Relaxed structures: Mg3Y2Si3N8

One point defect at a time was put into Mg3Y2Si3N8: N vacancy (site 4 of 6); Si vacancy (site 2 of 2); Y interstitial. The perfect cell has 32 atoms. Its lattice was held, and the atoms relaxed.

A neutral N vacancy (site 4 of 6) in Mg3Y2Si3N8 (Pm), 32-atom cell, relaxed in r2SCAN:
31
Lattice="-4.7823 0 -6.108 4.8564 0 -6.1708 4.8194 -6.5403 -0.0314" pbc="T T T"
N 3.175 -4.687 -11.088
N 0.495 0 -10.562
Si 2.535 -3.262 -10.297
N 2.707 -3.227 -8.541
Y 0.233 -3.257 -8.306
Y 5.052 -3.284 -8.338
N -2.118 0 -8.169
Y 0.101 0 -8.239
Mg 7.423 -4.925 -7.084
Mg 2.604 -1.616 -7.052
Mg 2.585 -4.828 -7.032
Mg -2.234 -1.713 -7
N 0.413 -4.855 -6.804
N 5.268 -4.887 -6.839
N 0.449 -1.653 -6.808
N 5.232 -1.686 -6.836
Si 4.855 -4.893 -5.191
Si 4.85 -1.656 -5.18
Si 0.036 -1.648 -5.159
Si 0.031 -4.884 -5.148
N 3.137 -4.691 -4.973
N 3.138 -1.854 -4.949
N -1.682 -1.849 -4.941
N 0.741 -3.268 -4.458
N 5.561 -3.273 -4.49
N 0.412 0 -4.419
Si 2.498 -3.278 -4.157
Mg 2.556 0 -4.161
Mg -2.234 0 -4.107
N 2.67 -3.313 -2.401
Y 0.387 0 -2.074

A neutral N vacancy (site 4 of 6) in Mg3Y2Si3N8 (Pm), 32-atom cell, relaxed in PBEsol:
31
Lattice="-4.7623 0 -6.1121 4.8348 0 -6.174 4.7986 -6.5384 -0.0309" pbc="T T T"
N 3.147 -4.686 -11.108
N 0.479 0 -10.557
Si 2.523 -3.26 -10.302
N 2.699 -3.227 -8.543
Y 0.237 -3.258 -8.306
Y 5.036 -3.28 -8.337
N -2.106 0 -8.179
Y 0.097 0 -8.241
Mg 7.4 -4.934 -7.097
Mg 2.601 -1.605 -7.066
Mg 2.588 -4.823 -7.033
Mg -2.211 -1.716 -7.002
N 5.233 -4.885 -6.851
N 0.409 -4.856 -6.817
N 0.435 -1.653 -6.82
N 5.208 -1.682 -6.848
Si 4.837 -4.892 -5.187
Si 4.831 -1.655 -5.18
Si 0.039 -1.647 -5.156
Si 0.033 -4.884 -5.15
N 3.112 -4.699 -4.975
N 3.111 -1.853 -4.965
N -1.687 -1.84 -4.944
N 0.725 -3.269 -4.455
N 5.523 -3.269 -4.486
N 0.409 0 -4.412
Si 2.487 -3.278 -4.159
Mg 2.555 0 -4.17
Mg -2.223 0 -4.087
N 2.663 -3.312 -2.4
Y 0.402 0 -2.077

A neutral Si vacancy (site 2 of 2) in Mg3Y2Si3N8 (Pm), 32-atom cell, spin-polarized, relaxed in r2SCAN:
31
Lattice="-4.7823 0 -6.108 4.8564 0 -6.1708 4.8194 -6.5403 -0.0314" pbc="T T T"
N 3.185 -4.71 -11.047
N 5.318 -6.524 -10.629
Si 2.557 -3.27 -10.27
N 2.73 -3.27 -8.535
Y 0.032 -3.27 -8.354
Y 5.057 -6.529 -8.252
Y 5.22 -3.27 -8.322
N 2.743 -6.508 -8.213
N 2.743 -0.032 -8.213
Mg 2.517 -4.801 -7.081
Mg 2.517 -1.739 -7.081
Mg 7.452 -4.977 -6.959
N 0.375 -4.853 -6.859
N 5.344 -4.892 -6.87
N 0.375 -1.688 -6.859
Mg -2.187 -1.563 -6.896
N 5.344 -1.648 -6.87
Si 0.04 -4.874 -5.188
Si 4.878 -4.899 -5.249
Si 0.04 -1.667 -5.188
Si 4.878 -1.642 -5.249
N 3.175 -4.859 -5.127
N 3.175 -1.681 -5.127
N -1.672 -1.83 -4.876
N 0.572 -3.27 -4.467
N 5.562 -3.27 -4.51
N 0.461 -0.016 -4.458
Mg 2.569 -6.517 -4.113
Mg 2.569 -0.023 -4.113
Y 0.2 -0.012 -2.081
N 2.633 -3.27 -1.928

A neutral Si vacancy (site 2 of 2) in Mg3Y2Si3N8 (Pm), 32-atom cell, spin-polarized, relaxed in PBEsol (doubtful):
31
Lattice="-4.7623 0 -6.1121 4.8348 0 -6.174 4.7986 -6.5384 -0.0309" pbc="T T T"
N 3.176 -4.718 -11.039
N 5.291 -6.532 -10.626
Si 2.555 -3.269 -10.261
N 2.737 -3.269 -8.532
Y -0.017 -3.269 -8.362
Y 5.041 -6.529 -8.258
Y 5.222 -3.269 -8.338
N 2.731 -6.529 -8.219
N 2.731 -0.01 -8.219
Mg 2.528 -4.795 -7.095
Mg 2.528 -1.743 -7.095
Mg 7.425 -4.957 -6.946
N 0.376 -4.854 -6.877
N 5.299 -4.884 -6.881
N 0.376 -1.684 -6.877
N 5.299 -1.655 -6.881
Mg -2.172 -1.582 -6.884
Si 0.054 -4.886 -5.198
Si 4.84 -4.882 -5.243
Si 0.054 -1.653 -5.198
Si 4.84 -1.656 -5.243
N 3.142 -4.82 -5.137
N 3.142 -1.718 -5.137
N -1.659 -1.821 -4.865
N 0.543 -3.269 -4.483
N 5.542 -3.269 -4.504
N 0.456 -0.007 -4.452
Mg 2.573 -6.493 -4.122
Mg 2.573 -0.045 -4.122
Y 0.206 -0.01 -2.084
N 2.606 -3.269 -1.918

A neutral Y interstitial in Mg3Y2Si3N8 (Pm), 32-atom cell, spin-polarized, relaxed in r2SCAN:
33
Lattice="-4.7823 0 -6.108 4.8564 0 -6.1708 4.8194 -6.5403 -0.0314" pbc="T T T"
N 3.112 -3.943 -11.567
N 4.81 -6.085 -10.667
Si 2.531 -2.726 -10.297
N 1.031 -1.892 -10.065
Y 2.615 -5.474 -9.997
N 2.778 -3.462 -8.714
Y 0.183 -3.315 -8.512
Y 5.017 -3.262 -8.281
N -2.035 -0.134 -8.091
Y 0.254 -0.1 -8.133
N 2.599 -0.017 -8.119
Mg 7.241 -4.816 -7.174
Mg 2.614 -5.01 -6.969
N 0.526 -4.856 -6.961
Mg 2.526 -1.734 -6.992
N 0.409 -1.849 -6.863
N 5.111 -4.884 -6.772
Mg -2.208 -1.74 -6.753
N 5.196 -1.611 -6.73
Si -0.071 -4.565 -5.426
Si 0.183 -1.672 -5.203
Si 4.887 -5.141 -5.067
Si 4.721 -1.307 -5.13
N 3.107 -4.984 -4.934
N 3.157 -2.051 -4.948
N -1.443 -1.451 -4.788
N 0.786 -3.289 -4.534
N 0.834 -0.204 -4.531
Si 2.528 -3.546 -4.27
Mg -2.607 -0.023 -4.007
Mg 2.114 -1.448 -3.294
N 2.602 -3.333 -2.509
Y -0.052 -0.047 -2.107

A neutral Y interstitial in Mg3Y2Si3N8 (Pm), 32-atom cell, spin-polarized, relaxed in PBEsol:
33
Lattice="-4.7623 0 -6.1121 4.8348 0 -6.174 4.7986 -6.5384 -0.0309" pbc="T T T"
N 3.083 -3.932 -11.575
N 4.778 -6.086 -10.67
Si 2.509 -2.721 -10.301
N 1.007 -1.883 -10.055
Y 2.604 -5.447 -9.982
N 2.763 -3.454 -8.708
Y 0.179 -3.317 -8.515
Y 5.002 -3.273 -8.285
N -2.03 -0.131 -8.096
Y 0.248 -0.108 -8.144
N 2.59 -0.022 -8.128
Mg 7.214 -4.826 -7.174
Mg 2.614 -5.004 -6.971
N 0.516 -4.858 -6.968
Mg 2.517 -1.754 -7.021
N 0.394 -1.857 -6.871
N 5.08 -4.886 -6.791
Mg -2.178 -1.756 -6.761
N 5.176 -1.622 -6.751
Si -0.08 -4.561 -5.426
Si 0.191 -1.668 -5.199
Si 4.884 -5.128 -5.068
Si 4.692 -1.303 -5.142
N 3.128 -2.058 -4.977
N 3.1 -4.988 -4.941
N -1.441 -1.441 -4.79
N 0.772 -3.291 -4.519
N 0.841 -0.198 -4.513
Si 2.519 -3.551 -4.274
Mg -2.598 -0.013 -4.008
Mg 2.127 -1.439 -3.305
N 2.594 -3.329 -2.507
Y -0.042 -0.042 -2.094
